Relaxed structures: CoCu

Films of CoCu with (11-20) faces were cut to different thicknesses. Each has the bulk's composition, and bare surfaces. The in-plane lattice was held at the bulk's, and all atoms relaxed.

The (11-20) surface of CoCu (P-6m2), 3.7 Å film, spin-polarized, relaxed in PBEsol (VASP):
6
Lattice="4.1752 0 0 0 4.2507 0 0 0 15.4596" pbc="T T F"
Cu 2.088 0.736 6.511
Co 0 2.081 6.665
Cu 2.088 2.895 7.73
Co 0 4.223 7.73
Co 0 2.081 8.795
Cu 2.088 0.736 8.948
